Relaxed structures: InGaSSe

Sheets with different numbers of (100) layers were taken from layered InGaSSe, stacked as in the bulk. Indices refer to the conventional cell of the ordered crystal (Cm). On the hexagonal axes of the simpler crystal in which Ga and In aren't told apart, (100) is of the type {0001}. Each sheet stands free in vacuum, and its atoms and in-plane lattice relaxed.

InGaSSe (Cm), relaxed in PBE+D3(BJ) (GPAW):
{"group": "Cm", "cell": {"a": 16.181, "b": 3.803, "c": 6.617, "beta": 97.88}, "sites": [["Ga", "2a", 0.0865, 0, 0.0315], ["Ga", "2a", 0.4093, 0, 0.4724], ["In", "2a", 0.0723, 0.5, 0.5225], ["In", "2a", 0.4226, 0.5, 0.9722], ["S", "2a", 0.3453, 0, 0.7722], ["S", "2a", 0.3476, 0.5, 0.2908], ["Se", "2a", 0.1583, 0.5, 0.892], ["Se", "2a", 0.1601, 0, 0.3804]]}

A sheet of InGaSSe (Cm), 1 layer, relaxed in PBE+D3(BJ) (GPAW):
8
Lattice="6.604 0 0 0 3.7969 0 0 0 18.0443" pbc="T T F"
S 2.257 0 6.519
S 5.445 1.898 6.498
Ga 3.318 1.898 7.515
In 6.596 0 7.739
In 3.283 1.898 10.132
Ga 0.021 0 10.369
Se 5.537 1.898 11.524
Se 2.161 0 11.565

A sheet of InGaSSe (Cm), 2 layers, relaxed in PBE+D3(BJ) (GPAW):
16
Lattice="6.6093 0 0 0 3.7991 0 0 0 26.0586" pbc="T T F"
S 2.26 0 6.505
S 5.45 1.9 6.48
Ga 3.323 1.9 7.498
In 6.6 0 7.72
In 3.294 1.9 10.114
Ga 0.021 0 10.35
Se 2.165 0 11.534
Se 5.545 1.9 11.504
S 4.338 0 14.534
S 1.15 1.9 14.563
Ga 2.212 0 15.552
In 5.49 1.9 15.769
In 2.179 0 18.167
Ga 5.519 1.9 18.399
Se 4.434 0 19.555
Se 1.052 1.9 19.594
